Tetragonal NaAgSe from first principles

This crystal was built from NaCuSe (P4/nmm) by replacing Cu by Ag.

The geometry is from PBEsol (our DFT code, 420 eV cutoff) under symmetry constraints. Single-point runs followed with the hybrid HSE06 (our DFT code). Values from the machine-learned potential PET-MAD-S 1.6 and r2SCAN+rVV10 (our DFT code) follow a separate relaxation.

Computing times, on virtual CPUs of a shared Intel Xeon (Granite Rapids) server
Method | k-points | One run
PBEsol (our DFT code) | 6×6×3 | 17 s on 1 CPU
r2SCAN+rVV10 (our DFT code) | 6×6×3 | 21 s on 1 CPU
HSE06 (our DFT code) | 3×3×2 | 81 s on 1 CPU
PET-MAD-S 1.6 | n/a | under 1 s on 1 CPU
One run is the wall time to compute the 6-atom cell from scratch, at fixed geometry with those k-points, plus any analysis of its bands, orbitals and charges, which differs between methods.

The crystal is tetragonal (P4/nmm). Its primitive cell in JSON:
{"lattice_angstrom": [[4.1987, 0.0, 0.0], [0.0, 4.1987, 0.0], [0.0, 0.0, 7.2]], "species": ["Na", "Na", "Ag", "Ag", "Se", "Se"], "fractional": [[0.5, 0.0, 0.16], [0.0, 0.5, 0.84], [0.0, 0.0, 0.5], [0.5, 0.5, 0.5], [0.5, 0.0, 0.7478], [0.0, 0.5, 0.2522]]}

Property | PBEsol | HSE06 | PET-MAD-S 1.6 | r2SCAN+rVV10
Band gap (eV) | 0.00 | 0.98 | n/a | 0.52
Formation energy (eV/atom) | −0.599 | n/a | −0.750 | −0.731
Volume per atom (Å³) | 21.15 | n/a | 21.93 | 21.23
Bulk modulus (GPa) | 40 | n/a | 38 | 43
Harmonic-mean electron mass (m_e) | n/a | n/a | n/a | 0.109
Harmonic-mean hole mass (m_e) | n/a | n/a | n/a | 0.26
Shear modulus (GPa) | n/a | n/a | 17 | 20
Debye temperature from elasticity (K) | n/a | n/a | 212 | 230
Highest TO phonon at Γ (cm⁻¹) | 169 | n/a | 171 | 179

It has no band gap in PBEsol. Local-orbital revPBE in the program SIESTA disagrees on the volume per atom, giving 23.58 Å³.

At 0 K, PBEsol finds no imaginary vibration at the zone centre.